Relaxed structures: SnGe2O6

In SnGe2O6, a fraction x of the O atoms was replaced by S. Every composition used one cell of 9 atoms with 6 of these sites, and the atoms and the lattice relaxed.

SnGe2O6 (C2), relaxed in r2SCAN (VASP):
{"group": "C2", "cell": {"a": 9.162, "b": 4.933, "c": 5.856, "beta": 90.03}, "sites": [["Ge", "4c", 0.2245, 0.7777, 0.6592], ["O", "4c", 0.0519, 0.6698, 0.7423], ["O", "4c", 0.1554, 0.2073, 0.1155], ["O", "4c", 0.2154, 0.1256, 0.5967], ["Sn", "2a", 0, 0.4392, 0]]}

SnGe2O6 (C2), relaxed in PBE (CP2K):
{"group": "C2", "cell": {"a": 9.27, "b": 5.017, "c": 5.954, "beta": 90.49}, "sites": [["Ge", "4c", 0.2256, 0.775, 0.6592], ["O", "4c", 0.0518, 0.6708, 0.7399], ["O", "4c", 0.1552, 0.2093, 0.1118], ["O", "4c", 0.2152, 0.1217, 0.5951], ["Sn", "2a", 0, 0.4463, 0]]}

SnGe2S2O4 (P1), relaxed in PBEsol (GPAW):
9
Lattice="-0.0243 -5.3706 2.4269 0.0047 -5.4021 -2.478 5.9782 0.0224 -0.0351" pbc="T T T"
O 0.588 -3.679 -1.499
Ge 3.909 -8.39 -1.095
Ge 1.98 -2.659 -1.1
Sn 5.966 -5.16 -0.383
S 4.952 -1.237 0.508
O 3.53 -8.581 0.636
O 2.26 -2.926 0.651
S 1.903 -5.859 0.937
O 4.725 -4.487 0.964

SnGe2S2O4 (P1), relaxed in PBE (CP2K):
9
Lattice="-0.0032 -5.4343 2.5023 0.0041 -5.4617 -2.5458 6.1216 0.0108 -0.009" pbc="T T T"
S 5.071 -6.701 -1.948
O 0.637 -3.731 -1.496
Ge 4.001 -8.492 -1.131
Ge 2.045 -2.717 -1.133
Sn 6.121 -5.239 -0.32
O 3.603 -8.664 0.605
O 2.375 -2.965 0.618
S 1.92 -5.955 1.012
O 4.843 -4.529 1.028

SnGe2S4O2 (P1), relaxed in PBEsol (GPAW):
9
Lattice="-0.0509 -5.118 2.804 -0.211 -5.1171 -2.8036 6.7071 0.1775 0.189" pbc="T T T"
S 0.6 -3.622 -1.82
S 6.13 -6.86 -1.476
Ge 4.15 -7.753 -1.03
Sn -0.039 -5.222 -0.129
O 3.709 -7.713 0.717
S 2.677 -1.526 0.799
O 1.548 -5.705 0.933
S 4.584 -4.783 1.244
Ge 2.161 -7.282 1.52

SnGe2S4O2 (P1), relaxed in PBE (CP2K):
9
Lattice="-0.0437 -5.2484 2.8244 -0.2047 -5.2856 -2.8947 6.8296 0.172 0.1916" pbc="T T T"
S 0.637 -3.753 -1.853
S 6.211 -7.026 -1.531
Ge 4.236 -7.981 -1.108
Sn -0.041 -5.381 -0.145
O 3.77 -7.912 0.641
S 2.746 -1.621 0.748
O 1.591 -5.93 0.892
S 4.707 -4.868 1.294
Ge 2.218 -7.511 1.477

SnGe2S5O (P1), relaxed in PBEsol (GPAW):
9
Lattice="0.3347 -5.4234 2.7027 0.0291 -5.4862 -2.8208 6.8088 -0.2226 0.3605" pbc="T T T"
S 0.564 -3.752 -1.874
S 6.439 -7.379 -1.593
Ge 4.69 -8.635 -1.053
Sn 0.195 -5.513 -0.236
O 4.262 -8.503 0.699
S 2.328 -5.835 0.861
S 2.67 -2.522 0.927
Ge 2.692 -7.984 1.412
S 5.214 -5.315 1.709

SnGe2S5O (P1), relaxed in PBE (CP2K):
9
Lattice="0.3079 -5.5785 2.7817 0.0147 -5.6348 -2.8851 6.9254 -0.1984 0.3478" pbc="T T T"
S 0.598 -3.868 -1.895
S 6.465 -7.519 -1.614
Ge 4.732 -8.829 -1.073
Sn 0.175 -5.653 -0.231
O 4.28 -8.712 0.685
S 2.325 -6.061 0.898
S 2.715 -2.621 0.903
Ge 2.71 -8.228 1.449
S 5.315 -5.37 1.751

SnGe2S6 (C2), relaxed in PBEsol (GPAW):
{"group": "C2", "cell": {"a": 10.888, "b": 5.667, "c": 6.986, "beta": 92.5}, "sites": [["Ge", "4c", 0.2265, 0.7698, "2/3"], ["S", "4c", 0.0295, 0.6884, 0.7195], ["S", "4c", 0.1548, 0.152, 0.083], ["S", "4c", 0.2187, 0.1652, 0.6284], ["Sn", "2a", 0, 0.4492, 0]]}

SnGe2S6 (C2), relaxed in PBE (CP2K):
{"group": "C2", "cell": {"a": 11.147, "b": 5.855, "c": 7.126, "beta": 92.08}, "sites": [["Ge", "4c", 0.2288, 0.7703, 0.665], ["S", "4c", 0.0354, 0.6893, 0.7229], ["S", "4c", 0.1522, 0.1591, 0.0904], ["S", "4c", 0.2197, 0.1557, 0.6258], ["Sn", "2a", 0, 0.4513, 0]]}
